Monoclinic Cu2CdSnSeSTe2 from first principles

Cu2CdSnSeSTe2 was modelled from Cu2CdSnSe2Te2 (Fmm2) by replacing 50% of the Se by S in an ordered pattern.

The geometry is from r2SCAN (our DFT code, 500 eV cutoff) under symmetry constraints. Values from PBEsol (our DFT code) and the machine-learned potential PET-OMat-S follow a separate relaxation.

Computing times, on virtual CPUs of a shared AMD EPYC server
Method | k-points | One run
r2SCAN (our DFT code) | 7×7×7 | 3.8 min on 1 CPU
PBEsol (our DFT code) | 7×7×7 | 3 min on 1 CPU
rSCAN (VASP) | 7×7×7 | not given
HSE06 (our DFT code) | 6×6×6 | 2.1 min on 8 CPUs
PET-OMat-S | n/a | under 1 s on 1 CPU
One run is the wall time to compute the 8-atom cell from scratch, at fixed geometry with those k-points, plus any analysis of its bands, orbitals and charges, which differs between methods.

The formation energy's elemental references include the S8 molecule. The density of states is a broadened average over interpolated bands, and can be 20% or more from the value at the Fermi level itself.

The crystal is monoclinic (Cm). Its primitive cell in JSON:
{"lattice_angstrom": [[0.0142, 4.2459, 5.8834], [4.24, 0.0, 5.8935], [4.2258, 4.2459, 0.0102]], "species": ["Cu", "Cu", "S", "Se", "Cd", "Sn", "Te", "Te"], "fractional": [[0.5085, 0.4811, 0.0212], [0.9788, 0.0108, 0.4915], [0.6385, 0.1576, 0.3615], [0.1648, 0.642, 0.8352], [0.7722, 0.7813, 0.2278], [0.2738, 0.2628, 0.7262], [0.3697, 0.8684, 0.1321], [0.8679, 0.3703, 0.6303]]}

At 0 K, r2SCAN finds no imaginary vibration at the zone centre.

Property | r2SCAN | PBEsol | PET-OMat-S
Formation energy (eV/atom) | −0.356 | −0.251 | −0.287
Volume per atom (Å³) | 26.39 | 25.71 | 27.10
Bulk modulus (GPa) | n/a | 58 | 49
Density of states within 0.4 eV of E_F (states/eV per atom) | 0.11 | 0.16 | n/a
Shear modulus (GPa) | n/a | 21 | 19
Debye temperature from elasticity (K) | n/a | 212 | 206

It has no band gap in r2SCAN, and the states at the Fermi level are mainly Te p and Cu d. r2SCAN+SOC in our DFT code has no result, as its electronic state failed the program's own checks.